Relaxed structures: TaW3Se8

Biaxial strain was applied to TaW3Se8 in the (010) plane. Positive strain is tensile. Indices refer to the conventional cell of the ordered crystal (Pmm2). On the hexagonal axes of the simpler crystal in which Ta and W aren't told apart, (010) is of the type {0001}. The atoms and the rest of the lattice relaxed, so that the only stress is the imposed one.

TaW3Se8 (Pmm2), -1.6% biaxial strain in the (010) plane, relaxed in r2SCAN+D3(BJ) (VASP):
{"group": "Pmm2", "cell": {"a": 3.286, "b": 13.038, "c": 5.694}, "sites": [["Se", "2g", 0, 0.1281, 0.6664], ["Se", "2g", 0, 0.3676, 0.3355], ["Se", "2h", 0.5, 0.128, 0.1664], ["Se", "2h", 0.5, 0.3729, 0.8313], ["Ta", "1d", 0.5, 0.5, 0.1763], ["W", "1a", 0, 0, 0.3332], ["W", "1b", 0, 0.5, 0.6583], ["W", "1c", 0.5, 0, 0.833]]}

TaW3Se8 (Pmm2), -1.6% biaxial strain in the (010) plane, relaxed in rev-vdW-DF2 (VASP):
{"group": "Pmm2", "cell": {"a": 3.287, "b": 13.052, "c": 5.697}, "sites": [["Se", "2g", 0, 0.1297, 0.6665], ["Se", "2g", 0, 0.3663, 0.3356], ["Se", "2h", 0.5, 0.1296, 0.1665], ["Se", "2h", 0.5, 0.371, 0.831], ["Ta", "1d", 0.5, 0.5, 0.1745], ["W", "1a", 0, 0, 0.3333], ["W", "1b", 0, 0.5, 0.66], ["W", "1c", 0.5, 0, 0.8331]]}

TaW3Se8 (Pmm2), -0.8% biaxial strain in the (010) plane, relaxed in r2SCAN+D3(BJ) (VASP):
{"group": "Pmm2", "cell": {"a": 3.313, "b": 12.999, "c": 5.74}, "sites": [["Se", "2g", 0, 0.1277, 0.6665], ["Se", "2g", 0, 0.3681, 0.3356], ["Se", "2h", 0.5, 0.1277, 0.1664], ["Se", "2h", 0.5, 0.3732, 0.831], ["Ta", "1d", 0.5, 0.5, 0.1758], ["W", "1a", 0, 0, 0.3332], ["W", "1b", 0, 0.5, 0.6588], ["W", "1c", 0.5, 0, 0.833]]}

TaW3Se8 (Pmm2), -0.8% biaxial strain in the (010) plane, relaxed in rev-vdW-DF2 (VASP):
{"group": "Pmm2", "cell": {"a": 3.314, "b": 13.007, "c": 5.743}, "sites": [["Se", "2g", 0, 0.1294, 0.6665], ["Se", "2g", 0, 0.3667, 0.3357], ["Se", "2h", 0.5, 0.1293, 0.1665], ["Se", "2h", 0.5, 0.3712, 0.8309], ["Ta", "1d", 0.5, 0.5, 0.1741], ["W", "1a", 0, 0, 0.3333], ["W", "1b", 0, 0.5, 0.6603], ["W", "1c", 0.5, 0, 0.8331]]}

TaW3Se8 (Pmm2), +0.8% biaxial strain in the (010) plane, relaxed in r2SCAN+D3(BJ) (VASP):
{"group": "Pmm2", "cell": {"a": 3.366, "b": 12.917, "c": 5.833}, "sites": [["Se", "2g", 0, 0.127, 0.6666], ["Se", "2g", 0, 0.3694, 0.336], ["Se", "2h", 0.5, 0.127, 0.1666], ["Se", "2h", 0.5, 0.3734, 0.8303], ["Ta", "1d", 0.5, 0.5, 0.1737], ["W", "1a", 0, 0, 0.3333], ["W", "1b", 0, 0.5, 0.6609], ["W", "1c", 0.5, 0, 0.8332]]}

TaW3Se8 (Pmm2), +0.8% biaxial strain in the (010) plane, relaxed in rev-vdW-DF2 (VASP):
{"group": "Pmm2", "cell": {"a": 3.367, "b": 12.919, "c": 5.836}, "sites": [["Se", "2g", 0, 0.1287, 0.6666], ["Se", "2g", 0, 0.3681, 0.3362], ["Se", "2h", 0.5, 0.1287, 0.1666], ["Se", "2h", 0.5, 0.3713, 0.8302], ["Ta", "1d", 0.5, 0.5, 0.1718], ["W", "1a", 0, 0, 0.3333], ["W", "1b", 0, 0.5, 0.6626], ["W", "1c", 0.5, 0, 0.8332]]}

TaW3Se8 (Pmm2), +1.6% biaxial strain in the (010) plane, relaxed in r2SCAN+D3(BJ) (VASP):
{"group": "Pmm2", "cell": {"a": 3.393, "b": 12.878, "c": 5.879}, "sites": [["Se", "2g", 0, 0.1267, 0.6666], ["Se", "2g", 0, 0.37, 0.3362], ["Se", "2h", 0.5, 0.1267, 0.1666], ["Se", "2h", 0.5, 0.3736, 0.83], ["Ta", "1d", 0.5, 0.5, 0.173], ["W", "1a", 0, 0, 0.3334], ["W", "1b", 0, 0.5, 0.6616], ["W", "1c", 0.5, 0, 0.8332]]}

TaW3Se8 (Pmm2), +1.6% biaxial strain in the (010) plane, relaxed in rev-vdW-DF2 (VASP):
{"group": "Pmm2", "cell": {"a": 3.394, "b": 12.876, "c": 5.882}, "sites": [["Se", "2g", 0, 0.1284, 0.6667], ["Se", "2g", 0, 0.3686, 0.3362], ["Se", "2h", 0.5, 0.1283, 0.1667], ["Se", "2h", 0.5, 0.3716, 0.8299], ["Ta", "1d", 0.5, 0.5, 0.1712], ["W", "1a", 0, 0, 0.3334], ["W", "1b", 0, 0.5, 0.6629], ["W", "1c", 0.5, 0, 0.8334]]}

TaW3Se8 (Pmm2), +1.6% biaxial strain in the (010) plane, other dimensions held, relaxed in r2SCAN+D3(BJ) (VASP):
{"group": "Pmm2", "cell": {"a": 3.393, "b": 12.957, "c": 5.879}, "sites": [["Se", "2g", 0, 0.126, 0.6664], ["Se", "2g", 0, 0.3707, 0.3364], ["Se", "2h", 0.5, 0.126, 0.1664], ["Se", "2h", 0.5, 0.3743, 0.8302], ["Ta", "1d", 0.5, 0.5, 0.173], ["W", "1a", 0, 0, 0.3331], ["W", "1b", 0, 0.5, 0.6621], ["W", "1c", 0.5, 0, 0.833]]}

TaW3Se8 (Pmm2), +1.6% biaxial strain in the (010) plane, other dimensions held, relaxed in rev-vdW-DF2 (VASP):
{"group": "Pmm2", "cell": {"a": 3.394, "b": 12.97, "c": 5.882}, "sites": [["Se", "2g", 0, 0.1275, 0.6666], ["Se", "2g", 0, 0.3694, 0.3364], ["Se", "2h", 0.5, 0.1275, 0.1666], ["Se", "2h", 0.5, 0.3724, 0.83], ["Ta", "1d", 0.5, 0.5, 0.1715], ["W", "1a", 0, 0, 0.3333], ["W", "1b", 0, 0.5, 0.663], ["W", "1c", 0.5, 0, 0.8332]]}
